Relaxed structures from a DFT study of interstitial C in LiTaO3 (R3c)

They can include metastable forms and reference structures, such as a clean host or a free molecule. Learned potentials proposed many of the starting structures, and made any amorphous part.

A periodic cell (CLi16O48Ta16, charge +4), relaxed in DD-RSH-CAM:
81
Lattice="5.1374 -8.8982 0 -5.1374 -8.8982 0 -5.1374 -2.9661 -9.201" pbc="T T T"
Li -10.16 -11.928 -9.175
Li -7.645 -7.463 -9.147
Ta -5.068 -14.922 -8.585
Ta -2.346 -10.315 -8.613
Ta -7.705 -10.386 -8.454
Ta -5.157 -5.893 -8.494
Li -5.211 -8.716 -8.164
O -4.42 -13.333 -7.551
O -1.893 -8.805 -7.562
O -4.072 -7.197 -7.56
O -4.167 -19.521 -7.478
O -4.118 -16.107 -7.491
O -1.586 -15.075 -7.465
O -6.718 -14.908 -7.479
O -1.588 -11.64 -7.475
O -7.068 -8.837 -7.526
O -4.542 -4.369 -7.538
O -6.627 -11.636 -7.396
O -4.134 -10.281 -7.158
Li -2.688 -4.323 -6.956
Li -5.082 -17.802 -6.857
Li -2.474 -13.381 -6.88
Ta -2.455 -7.234 -6.371
Ta -5.143 -12.232 -6.259
Ta -2.522 -16.355 -6.154
Ta -0.034 -11.871 -6.187
C -4.344 -9.765 -6.026
O -5.349 -10.21 -5.382
O -3.638 -8.905 -5.436
O -3.581 -17.617 -5.207
O -3.157 -14.825 -5.182
O -6.133 -13.299 -5.173
O -1.025 -13.164 -5.206
O -3.551 -12.138 -5.209
O -0.593 -10.36 -5.174
O -0.987 -7.676 -5.231
O -3.203 -5.959 -5.182
O -3.514 -3.264 -5.226
O -6.068 -7.67 -5.099
Li -5.147 -5.924 -4.784
Li 0.058 -6.058 -4.581
Li 2.26 -10.453 -4.484
Li -2.436 -10.558 -4.411
Ta -2.565 -13.39 -3.882
Ta -0.048 -8.89 -3.91
Ta -2.602 -4.447 -3.868
Ta -5.205 -8.772 -3.679
O -1.975 -2.882 -2.981
O -1.549 -14.647 -2.858
O -4.187 -13.581 -2.871
O 0.921 -13.52 -2.87
O -1.982 -11.815 -2.937
O -4.139 -10.13 -2.916
O 1.017 -10.146 -2.886
O -1.632 -9.133 -2.906
O 0.586 -7.353 -2.935
O -4.429 -7.334 -2.853
O -1.654 -17.966 -2.83
O -1.607 -5.732 -2.848
Li -0.056 -11.769 -2.456
Li -2.648 -16.258 -2.431
Li -5.121 -11.826 -2.32
Li -2.527 -7.446 -2.222
Ta -0.033 -5.928 -1.657
Ta 0.071 -14.744 -1.606
Ta -2.558 -10.402 -1.567
Ta 2.537 -10.376 -1.544
O -0.932 -16.155 -0.611
O -0.667 -13.33 -0.559
O -3.6 -11.661 -0.634
O 1.581 -11.731 -0.61
O -0.913 -10.637 -0.642
O -3.114 -8.855 -0.574
O -3.519 -6.153 -0.564
O -0.953 -1.732 -0.628
O 1.944 -8.878 -0.526
O -0.974 -7.199 -0.54
O 1.567 -6.221 -0.525
O -0.58 -4.475 -0.514
Li -0.027 -8.911 -0.435
Li -2.683 -13.356 -0.2

A periodic cell (CLi16O48Ta16, charge -1, atomic moments summing to 0.7 μB), relaxed in r2SCAN:
81
Lattice="5.1374 -8.8982 0 -5.1374 -8.8982 0 -5.1374 -2.9661 -9.201" pbc="T T T"
Li -5.111 -11.853 -9.155
Li -2.539 -7.465 -9.135
Li -7.661 -7.41 -9.131
Ta -5.121 -14.831 -8.469
Ta -7.707 -10.382 -8.464
Ta -2.526 -10.404 -8.477
Ta -5.085 -5.967 -8.469
O -1.515 -11.9 -7.787
O -1.868 -8.826 -7.587
O -4.224 -19.479 -7.524
O -4.099 -16.147 -7.49
O -6.739 -15.042 -7.477
O -1.591 -15.036 -7.5
O -4.479 -13.292 -7.519
O -6.685 -11.698 -7.506
O -4.152 -10.604 -7.475
O -7.048 -8.859 -7.489
O -4.089 -7.292 -7.51
O -4.361 -4.468 -7.538
Li -5.096 -17.761 -6.871
Li -2.577 -13.387 -6.908
Li -5.102 -8.901 -6.865
Li -2.537 -4.45 -6.824
Ta -0.071 -11.965 -6.292
Ta -5.137 -11.869 -6.168
Ta -2.524 -7.463 -6.155
Ta -2.55 -16.309 -6.148
O -1.477 -10.603 -5.739
O -3.424 -3.295 -5.268
O -3.209 -14.772 -5.209
O -1.004 -13.262 -5.234
O -6.099 -13.222 -5.214
O -3.534 -12.117 -5.174
O -5.778 -10.339 -5.196
O -3.575 -8.747 -5.209
O -0.888 -7.68 -5.183
O -6.013 -7.597 -5.199
O -3.167 -5.962 -5.175
O -3.471 -17.578 -5.109
C -0.378 -10.399 -5.007
Li 2.465 -10.445 -4.641
Li -5.096 -5.925 -4.573
Li -2.814 -10.412 -4.457
Li 0.011 -5.94 -4.533
Ta -2.558 -13.347 -3.866
Ta -5.148 -8.869 -3.869
Ta -2.566 -4.415 -3.92
Ta 0.057 -8.844 -3.728
O -1.595 -17.97 -2.851
O -1.543 -14.655 -2.892
O -4.175 -13.482 -2.859
O 0.94 -13.54 -2.914
O -1.899 -11.782 -2.945
O -4.097 -10.195 -2.912
O -4.459 -7.355 -2.909
O 0.772 -7.209 -2.908
O -1.523 -5.76 -2.908
O -1.908 -2.905 -2.916
O 1.073 -10.185 -2.823
O -1.604 -9.032 -2.811
Li 0.02 -11.823 -2.348
Li 0.008 -2.942 -2.25
Li -2.546 -7.361 -2.248
Li 2.609 -7.377 -2.205
Ta 0.033 -14.809 -1.584
Ta -2.548 -10.385 -1.559
Ta 0.013 -5.924 -1.577
Ta 2.624 -10.394 -1.539
O -0.979 -16.131 -0.64
O -0.611 -13.287 -0.608
O -3.508 -11.735 -0.614
O 1.626 -11.703 -0.562
O -0.892 -10.589 -0.599
O -3.205 -8.862 -0.593
O 1.932 -8.84 -0.632
O -0.988 -7.245 -0.592
O 1.655 -6.159 -0.573
O -3.465 -6.128 -0.6
O -0.623 -4.392 -0.597
O -0.833 -1.722 -0.646
Li -5.149 -8.902 -0.032
